Computed properties of Sc2InAl3Sb6 (Pm)

This crystal was built from Sc2InGa3N6 (Pm; itself made from ScN by substitution) by replacing Ga by Al, then replacing N by Sb.

How was it computed?
The geometry is from r2SCAN (our DFT code, 500 eV cutoff) under symmetry constraints. Single-point runs followed with mTASK (VASP). Values from PBEsol (our DFT code) and the machine-learned potential PET-OMat-S follow a separate relaxation.

Computing times, on virtual CPUs of a shared Intel Xeon server
Method | k-points | One run
r2SCAN (our DFT code) | 5×9×4 | 3 min on 4 CPUs
r2SCAN (VASP) | 5×9×4 | not given
PBEsol (our DFT code) | 5×9×4 | 3.7 min on 2 CPUs
mTASK (VASP) | 5×9×4 | not given
r2SCAN+SOC (our DFT code) | 5×9×4 | 7.6 min on 4 CPUs
HSE06 (VASP) | 3×5×2 | not given
PET-OMat-S | n/a | under 1 s on 1 CPU
One run is the wall time to compute the 12-atom cell from scratch, at fixed geometry with those k-points, plus any analysis of its bands, orbitals and charges, which differs between methods.

An atom moved by 0.8 Å as the cell relaxed, so its bonds may not be those that it was built with. mTASK is a more strongly nonlocal form of the meta-GGA TASK, made for the gaps of low-dimensional materials. The density of states is a broadened average over interpolated bands, and can be 20% or more from the value at the Fermi level itself.

What does the calculation predict?
Property | Method and value
Formation energy (eV/atom) | r2SCAN gives −0.307, PBEsol gives −0.248, PET-OMat-S gives −0.221
Volume per atom (Å³) | r2SCAN gives 25.90, PBEsol gives 24.77, PET-OMat-S gives 25.92
Bulk modulus (GPa) | PET-OMat-S gives 47
Density of states within 0.4 eV of E_F (states/eV per atom) | r2SCAN gives 0.36, PBEsol gives 0.43, mTASK gives 0.28

It has no band gap in r2SCAN.

What is known of its stability?
At 0 K, PET-OMat-S finds no imaginary vibration in a supercell of 24 atoms.

Where are the atoms?
The crystal is monoclinic (Pm). Its primitive cell in extended XYZ format, in Å:
12
Lattice="7.5447 0 0.411 0 4.0054 0 0.5932 0 10.3159" pbc="T T T"
Sb 5.454 0 8.991
Sb 1.092 2.003 8.474
Sb 0.305 0 5.157
Sb 6.395 2.003 2.057
Sb 3.921 2.003 5.086
Sb 2.594 0 1.578
Sc 1.39 2.003 3.381
Sc 6.324 2.003 6.973
Al 0.352 0 0.087
Al 4.183 2.003 0.506
Al 5.609 0 4.015
In 3.069 0 7.329